Crystal record: Li2Au2Ni (Pmmn)

This crystal was derived from Au4Cu (I4/mmm) by replacing Cu by Ni, then making a 2 + 2 superlattice of Au and Li (100) planes.

We optimised the atoms and lattice with plane-wave PBEsol in VASP, keeping the symmetry. We then ran r2SCAN (VASP) on the result. For comparison we relaxed it with the machine-learned potential SevenNet-l3i5.

Computing times, on virtual CPUs of a shared Intel Xeon server
Method | k-points | One run
PBEsol (VASP) | 10×5×2 | 5.5 min on 12 CPUs
r2SCAN (VASP) | 10×5×2 | 15 min on 16 CPUs
SevenNet-l3i5 | n/a | 1.1 s on 1 CPU
One run is the wall time to compute the 20-atom cell from scratch, at fixed geometry with those k-points, plus any analysis of its bands, orbitals and charges, which differs between methods.

The density of states is a broadened average over interpolated bands, and can be 20% or more from the value at the Fermi level itself. The spins were started parallel, and another order may lie lower. A review of the runs doubts the density of states, as the average over energy may be far from the value at the Fermi level itself, and can even change the other way.

Formation energy (eV/atom): PBEsol gives −0.241, SevenNet-l3i5 gives −0.246
Spin moment per atom (μB): PBEsol gives 0.05, r2SCAN gives 0.09
Volume per atom (Å³): PBEsol gives 14.10, SevenNet-l3i5 gives 14.98
Density of states within 0.4 eV of E_F (states/eV per atom): PBEsol gives 0.64, r2SCAN gives 0.45

It has no band gap in PBEsol, and the states at the Fermi level are mainly Ni d. With 13×7×3 k-points in place of 10×5×2, PBEsol converged to another spin state.

At 0 K, SevenNet-l3i5 finds a vibration that is very soft or unstable.

The crystal is orthorhombic (Pmmn). Its primitive cell in extended XYZ format, in Å:
20
Lattice="0 2.6772 0 0 0 5.2262 20.1541 0 0" pbc="T T T"
Ni 0 0 0.167
Ni 0 0 2.589
Ni 10.077 1.339 1.139
Ni 10.077 1.339 3.944
Li 16.162 0 5.091
Li 6.085 1.339 1.441
Li 3.992 0 5.091
Li 14.069 1.339 1.441
Li 11.933 0 5.131
Li 1.856 1.339 1.402
Li 8.222 0 5.131
Li 18.299 1.339 1.402
Au 16.208 0 2.473
Au 6.131 1.339 4.06
Au 3.946 0 2.473
Au 14.024 1.339 4.06
Au 11.882 0 2.507
Au 1.805 1.339 4.026
Au 8.272 0 2.507
Au 18.349 1.339 4.026